Computed properties of WRuCu2 (I-4m2)

This crystal was built from WRuNi2 (I-4m2) by replacing Ni by Cu.

How was it computed?
The geometry is from r2SCAN (our DFT code, 500 eV cutoff) under symmetry constraints. Values from the hybrid HSE06 (our DFT code), PBEsol (our DFT code) and the machine-learned potential PET-OMat-S follow a separate relaxation.

Computing times, on virtual CPUs of a shared AMD EPYC server
Method | k-points | One run
r2SCAN (our DFT code) | 13×13×13 | 70 s on 1 CPU
PBEsol (our DFT code) | 13×13×13 | 46 s on 1 CPU
TASK (VASP) | 13×13×13 | not given
revTPSS (VASP) | 13×13×13 | not given
HSE06 (our DFT code) | 11×11×11 | 42 s on 8 CPUs
HSE12s (our DFT code) | 11×11×11 | 48 s on 8 CPUs
PET-OMat-S | n/a | under 1 s on 1 CPU
One run is the wall time to compute the 4-atom cell from scratch, at fixed geometry with those k-points, plus any analysis of its bands, orbitals and charges, which differs between methods.

The Fermi velocity is from interpolated bands, which at times puts it 10 to 20% too low. HSE06 tends to make a metal's bands too wide and its moments too large, so a GGA is often nearer to measurement. The density of states is a broadened average over interpolated bands, and can be 20% or more from the value at the Fermi level itself.

Where are the atoms?
The crystal is tetragonal (I-4m2). Its primitive cell in extended XYZ format, in Å:
4
Lattice="-1.8681 1.8681 3.7436 1.8681 -1.8681 3.7436 1.8681 1.8681 -3.7436" pbc="T T T"
Cu 0 0 3.744
Cu 1.868 0 1.872
Ru 0 1.868 1.872
W 0 0 0

What does the calculation predict?
Property | Method and value
Formation energy (eV/atom) | r2SCAN gives 0.179, HSE06 gives 0.234, PBEsol gives 0.169, PET-OMat-S gives 0.188
Volume per atom (Å³) | r2SCAN gives 13.06, HSE06 gives 13.06, PBEsol gives 12.91, PET-OMat-S gives 13.36
Bulk modulus (GPa) | PBEsol gives 260, PET-OMat-S gives 230
Density of states at E_F (states/eV per atom) | r2SCAN gives 0.44, HSE06 gives 0.30, PBEsol gives 0.46
Shear modulus (GPa) | PBEsol gives 68, PET-OMat-S gives 71
Highest phonon at Γ (cm⁻¹) | r2SCAN gives 244, HSE06 gives 246, PBEsol gives 247, PET-OMat-S gives 232
Mean Fermi velocity (10⁵ m/s) | r2SCAN gives 3.2, HSE06 gives 4.0, PBEsol gives 3.2

It has no band gap in r2SCAN, and the states at the Fermi level are mainly W d and Ru d. It has none in HSE06 or HSE12s either.

What is known of its stability?
At 0 K, r2SCAN finds no imaginary vibration at the zone centre. In r2SCAN it is unstable against its elements.